Relaxed structures: Hf2NiCu3Al2

In Hf2NiCu3Al2, one Hf atom in 8 (14-fold site) was replaced by Sc, Zr or W. All runs used one cell of 32 atoms, in which the atoms and the lattice relaxed.

Hf2NiCu3Al2 (P3m1), relaxed in vdW-DF3-opt2 (Quantum ESPRESSO):
{"group": "P3m1", "cell": {"a": 4.149, "c": 7.876}, "sites": [["Al", "1c", "2/3", "1/3", 0.2482], ["Al", "1c", "2/3", "1/3", 0.7444], ["Cu", "1a", 0, 0, 0.3432], ["Cu", "1b", "1/3", "2/3", 0.1633], ["Cu", "1b", "1/3", "2/3", 0.8406], ["Hf", "1a", 0, 0, 0.0003], ["Hf", "1b", "1/3", "2/3", 0.5074], ["Ni", "1a", 0, 0, 0.6714]]}

Hf2NiCu3Al2 (P3m1), relaxed in HSE06 (our DFT code):
{"group": "P3m1", "cell": {"a": 4.175, "c": 7.933}, "sites": [["Al", "1c", "2/3", "1/3", 0.257], ["Al", "1c", "2/3", "1/3", 0.7536], ["Cu", "1a", 0, 0, 0.6571], ["Cu", "1b", "1/3", "2/3", 0.1605], ["Cu", "1b", "1/3", "2/3", 0.8356], ["Hf", "1a", 0, 0, 0.0004], ["Hf", "1b", "1/3", "2/3", 0.4914], ["Ni", "1a", 0, 0, 0.3257]]}

Sc substituting for Hf (14-fold site) in Hf2NiCu3Al2 (P3m1), 1 in 8, relaxed in r2SCAN (our DFT code):
{"group": "P3m1", "cell": {"a": 8.308, "c": 7.921}, "sites": [["Al", "1c", "2/3", "1/3", 0.2521], ["Al", "1c", "2/3", "1/3", 0.7558], ["Al", "3d", 0.1662, 0.3323, 0.2548], ["Al", "3d", 0.1667, 0.3333, 0.7537], ["Cu", "1a", 0, 0, 0.1625], ["Cu", "1a", 0, 0, 0.8358], ["Cu", "1b", "1/3", "2/3", 0.6581], ["Cu", "3d", 0.0004, 0.5002, 0.8352], ["Cu", "3d", 0.0007, 0.5004, 0.1598], ["Cu", "3d", 0.3353, 0.1676, 0.6586], ["Hf", "1b", "1/3", "2/3", 0.0005], ["Hf", "3d", 0.3322, 0.1661, 0.9995], ["Hf", "3d", 0.5004, 0.0009, 0.4919], ["Ni", "1b", "1/3", "2/3", 0.3281], ["Ni", "3d", 0.3378, 0.1689, 0.3261], ["Sc", "1a", 0, 0, 0.4935]]}

Sc substituting for Hf (14-fold site) in Hf2NiCu3Al2 (P3m1), 1 in 8, relaxed in PBEsol (our DFT code):
{"group": "P3m1", "cell": {"a": 8.287, "c": 7.862}, "sites": [["Al", "1b", "1/3", "2/3", 0.2458], ["Al", "1b", "1/3", "2/3", 0.7468], ["Al", "3d", 0.3335, 0.1668, 0.2473], ["Al", "3d", 0.3345, 0.1672, 0.7445], ["Cu", "1a", 0, 0, 0.3422], ["Cu", "1c", "2/3", "1/3", 0.1637], ["Cu", "1c", "2/3", "1/3", 0.8381], ["Cu", "3d", 0.0018, 0.5009, 0.3421], ["Cu", "3d", 0.1664, 0.3327, 0.8408], ["Cu", "3d", 0.1665, 0.333, 0.1643], ["Hf", "1a", 0, 0, 0.9995], ["Hf", "3d", 0.167, 0.3339, 0.5078], ["Hf", "3d", 0.5005, 0.001, 0.0006], ["Ni", "1a", 0, 0, 0.6712], ["Ni", "3d", 0.0042, 0.5021, 0.6732], ["Sc", "1c", "2/3", "1/3", 0.5064]]}

Sc substituting for Hf (14-fold site) in Hf2NiCu3Al2 (P3m1), 1 in 8, relaxed in vdW-DF3-opt2 (Quantum ESPRESSO):
{"group": "P3m1", "cell": {"a": 8.301, "c": 7.887}, "sites": [["Al", "1a", 0, 0, 0.2457], ["Al", "1a", 0, 0, 0.7466], ["Al", "3d", 0.0003, 0.5001, 0.2475], ["Al", "3d", 0.0012, 0.5006, 0.7443], ["Cu", "1b", "1/3", "2/3", 0.1627], ["Cu", "1b", "1/3", "2/3", 0.8387], ["Cu", "1c", "2/3", "1/3", 0.343], ["Cu", "3d", 0.1657, 0.3315, 0.343], ["Cu", "3d", 0.3338, 0.1669, 0.1634], ["Cu", "3d", 0.3341, 0.167, 0.8411], ["Hf", "1c", "2/3", "1/3", 0.9995], ["Hf", "3d", 0.1671, 0.3342, 0.0007], ["Hf", "3d", 0.3328, 0.1664, 0.5077], ["Ni", "1c", "2/3", "1/3", 0.671], ["Ni", "3d", 0.1645, 0.3291, 0.6729], ["Sc", "1b", "1/3", "2/3", 0.5062]]}

Sc substituting for Hf (14-fold site) in Hf2NiCu3Al2 (P3m1), 1 in 8, relaxed in HSE06 (our DFT code):
{"group": "P3m1", "cell": {"a": 8.352, "c": 7.953}, "sites": [["Al", "1a", 0, 0, 0.2434], ["Al", "1a", 0, 0, 0.7448], ["Al", "3d", 0.0013, 0.5007, 0.744], ["Al", "3d", 0.5, 0.0001, 0.2447], ["Cu", "1b", "1/3", "2/3", 0.1641], ["Cu", "1b", "1/3", "2/3", 0.8372], ["Cu", "1c", "2/3", "1/3", 0.3425], ["Cu", "3d", 0.1659, 0.3317, 0.3424], ["Cu", "3d", 0.3338, 0.1669, 0.165], ["Cu", "3d", 0.3339, 0.167, 0.8402], ["Hf", "1c", "2/3", "1/3", 0.9984], ["Hf", "3d", 0.1671, 0.3343, 0], ["Hf", "3d", 0.3327, 0.1663, 0.5093], ["Ni", "1c", "2/3", "1/3", 0.6734], ["Ni", "3d", 0.1643, 0.3286, 0.6758], ["Sc", "1b", "1/3", "2/3", 0.5075]]}

Zr substituting for Hf (14-fold site) in Hf2NiCu3Al2 (P3m1), 1 in 8, relaxed in r2SCAN (our DFT code):
{"group": "P3m1", "cell": {"a": 8.313, "c": 7.915}, "sites": [["Al", "1c", "2/3", "1/3", 0.255], ["Al", "1c", "2/3", "1/3", 0.7533], ["Al", "3d", 0.1667, 0.3335, 0.7523], ["Al", "3d", 0.1669, 0.3337, 0.2549], ["Cu", "1a", 0, 0, 0.1597], ["Cu", "1a", 0, 0, 0.8371], ["Cu", "1b", "1/3", "2/3", 0.6581], ["Cu", "3d", 0, 0.5, 0.1601], ["Cu", "3d", 0, 0.5, 0.8356], ["Cu", "3d", 0.3352, 0.1676, 0.6588], ["Hf", "1b", "1/3", "2/3", 0.9995], ["Hf", "3d", 0.0002, 0.5001, 0.4922], ["Hf", "3d", 0.3333, 0.1666, 0.9999], ["Ni", "1b", "1/3", "2/3", 0.3272], ["Ni", "3d", 0.3346, 0.1673, 0.3268], ["Zr", "1a", 0, 0, 0.4931]]}

Zr substituting for Hf (14-fold site) in Hf2NiCu3Al2 (P3m1), 1 in 8, relaxed in PBEsol (our DFT code):
{"group": "P3m1", "cell": {"a": 8.29, "c": 7.86}, "sites": [["Al", "1c", "2/3", "1/3", 0.2553], ["Al", "1c", "2/3", "1/3", 0.7528], ["Al", "3d", 0.1667, 0.3334, 0.7516], ["Al", "3d", 0.1668, 0.3336, 0.2554], ["Cu", "1a", 0, 0, 0.1593], ["Cu", "1a", 0, 0, 0.8373], ["Cu", "1b", "1/3", "2/3", 0.6576], ["Cu", "3d", 0, 0.5, 0.1595], ["Cu", "3d", 0, 0.5, 0.836], ["Cu", "3d", 0.335, 0.1675, 0.6582], ["Hf", "1b", "1/3", "2/3", 0.9995], ["Hf", "3d", 0.0002, 0.5001, 0.4924], ["Hf", "3d", 0.3332, 0.1666, 0.9998], ["Ni", "1b", "1/3", "2/3", 0.328], ["Ni", "3d", 0.3345, 0.1673, 0.3276], ["Zr", "1a", 0, 0, 0.4933]]}

Zr substituting for Hf (14-fold site) in Hf2NiCu3Al2 (P3m1), 1 in 8, relaxed in vdW-DF3-opt2 (Quantum ESPRESSO):
{"group": "P3m1", "cell": {"a": 8.306, "c": 7.884}, "sites": [["Al", "1a", 0, 0, 0.2474], ["Al", "1a", 0, 0, 0.7445], ["Al", "3d", 0.5, 0, 0.2485], ["Al", "3d", 0.5001, 0.0002, 0.7445], ["Cu", "1b", "1/3", "2/3", 0.1616], ["Cu", "1b", "1/3", "2/3", 0.8412], ["Cu", "1c", "2/3", "1/3", 0.3432], ["Cu", "3d", 0.1657, 0.3313, 0.3426], ["Cu", "3d", 0.3334, 0.1667, 0.8408], ["Cu", "3d", 0.3334, 0.1667, 0.1631], ["Hf", "1c", "2/3", "1/3", 0.0006], ["Hf", "3d", 0.1667, 0.3333, 0.0002], ["Hf", "3d", 0.3336, 0.1668, 0.5075], ["Ni", "1c", "2/3", "1/3", 0.6718], ["Ni", "3d", 0.1659, 0.3319, 0.6723], ["Zr", "1b", "1/3", "2/3", 0.5065]]}

Zr substituting for Hf (14-fold site) in Hf2NiCu3Al2 (P3m1), 1 in 8, relaxed in HSE06 (our DFT code):
{"group": "P3m1", "cell": {"a": 8.356, "c": 7.938}, "sites": [["Al", "1a", 0, 0, 0.2461], ["Al", "1a", 0, 0, 0.7429], ["Al", "3d", 0, 0.5, 0.247], ["Al", "3d", 0.5001, 0.0002, 0.7426], ["Cu", "1b", "1/3", "2/3", 0.1632], ["Cu", "1b", "1/3", "2/3", 0.8397], ["Cu", "1c", "2/3", "1/3", 0.343], ["Cu", "3d", 0.166, 0.332, 0.3425], ["Cu", "3d", 0.3333, 0.1667, 0.1642], ["Cu", "3d", 0.3334, 0.1667, 0.8397], ["Hf", "1c", "2/3", "1/3", 0.9999], ["Hf", "3d", 0.1667, 0.3335, 0.9994], ["Hf", "3d", 0.3335, 0.1667, 0.5087], ["Ni", "1c", "2/3", "1/3", 0.6748], ["Ni", "3d", 0.1662, 0.3324, 0.675], ["Zr", "1b", "1/3", "2/3", 0.5078]]}

W substituting for Hf (14-fold site) in Hf2NiCu3Al2 (P3m1), 1 in 8, relaxed in r2SCAN (our DFT code):
{"group": "P3m1", "cell": {"a": 8.283, "c": 7.839}, "sites": [["Al", "1a", 0, 0, 0.2623], ["Al", "1a", 0, 0, 0.7429], ["Al", "3d", 0.0015, 0.5007, 0.7437], ["Al", "3d", 0.0019, 0.5009, 0.2644], ["Cu", "1b", "1/3", "2/3", 0.1618], ["Cu", "1b", "1/3", "2/3", 0.8316], ["Cu", "1c", "2/3", "1/3", 0.6579], ["Cu", "3d", 0.1703, 0.3405, 0.6539], ["Cu", "3d", 0.3334, 0.1667, 0.8362], ["Cu", "3d", 0.3335, 0.1668, 0.1607], ["Hf", "1c", "2/3", "1/3", 0], ["Hf", "3d", 0.166, 0.3319, 0.9992], ["Hf", "3d", 0.3333, 0.1667, 0.4937], ["Ni", "1c", "2/3", "1/3", 0.3278], ["Ni", "3d", 0.1703, 0.3407, 0.3317], ["W", "1b", "1/3", "2/3", 0.4898]]}

W substituting for Hf (14-fold site) in Hf2NiCu3Al2 (P3m1), 1 in 8, relaxed in PBEsol (our DFT code):
{"group": "P3m1", "cell": {"a": 8.261, "c": 7.792}, "sites": [["Al", "1a", 0, 0, 0.2564], ["Al", "1a", 0, 0, 0.7385], ["Al", "3d", 0.0012, 0.5006, 0.2559], ["Al", "3d", 0.0017, 0.5008, 0.7361], ["Cu", "1b", "1/3", "2/3", 0.1682], ["Cu", "1b", "1/3", "2/3", 0.8387], ["Cu", "1c", "2/3", "1/3", 0.3427], ["Cu", "3d", 0.1703, 0.3405, 0.3462], ["Cu", "3d", 0.3333, 0.1667, 0.1635], ["Cu", "3d", 0.3335, 0.1667, 0.8399], ["Hf", "1c", "2/3", "1/3", 0.0001], ["Hf", "3d", 0.1661, 0.3322, 0.0008], ["Hf", "3d", 0.3329, 0.1665, 0.5063], ["Ni", "1c", "2/3", "1/3", 0.6713], ["Ni", "3d", 0.1701, 0.3403, 0.6679], ["W", "1b", "1/3", "2/3", 0.51]]}

W substituting for Hf (14-fold site) in Hf2NiCu3Al2 (P3m1), 1 in 8, relaxed in vdW-DF3-opt2 (Quantum ESPRESSO):
{"group": "P3m1", "cell": {"a": 8.276, "c": 7.819}, "sites": [["Al", "1b", "1/3", "2/3", 0.2562], ["Al", "1b", "1/3", "2/3", 0.7386], ["Al", "3d", 0.3346, 0.1673, 0.2561], ["Al", "3d", 0.3352, 0.1676, 0.7356], ["Cu", "1a", 0, 0, 0.3435], ["Cu", "1c", "2/3", "1/3", 0.1664], ["Cu", "1c", "2/3", "1/3", 0.8392], ["Cu", "3d", 0.1666, 0.3331, 0.8403], ["Cu", "3d", 0.1666, 0.3333, 0.1626], ["Cu", "3d", 0.5032, 0.0065, 0.3468], ["Hf", "1a", 0, 0, 0.0001], ["Hf", "3d", 0.0011, 0.5005, 0.0009], ["Hf", "3d", 0.1669, 0.3338, 0.5063], ["Ni", "1a", 0, 0, 0.6713], ["Ni", "3d", 0.503, 0.006, 0.6683], ["W", "1c", "2/3", "1/3", 0.5096]]}

W substituting for Hf (14-fold site) in Hf2NiCu3Al2 (P3m1), 1 in 8, relaxed in HSE06 (our DFT code):
{"group": "P3m1", "cell": {"a": 8.329, "c": 7.854}, "sites": [["Al", "1c", "2/3", "1/3", 0.2645], ["Al", "1c", "2/3", "1/3", 0.7425], ["Al", "3d", 0.1651, 0.3303, 0.2705], ["Al", "3d", 0.1655, 0.3311, 0.7414], ["Cu", "1a", 0, 0, 0.1623], ["Cu", "1a", 0, 0, 0.832], ["Cu", "1b", "1/3", "2/3", 0.6572], ["Cu", "3d", 0.0002, 0.5001, 0.8362], ["Cu", "3d", 0.0007, 0.5003, 0.1606], ["Cu", "3d", 0.3263, 0.1631, 0.6524], ["Hf", "1b", "1/3", "2/3", 0.0009], ["Hf", "3d", 0.335, 0.1675, 0.9998], ["Hf", "3d", 0.5002, 0.0004, 0.4931], ["Ni", "1b", "1/3", "2/3", 0.3266], ["Ni", "3d", 0.3273, 0.1636, 0.3291], ["W", "1a", 0, 0, 0.4892]]}
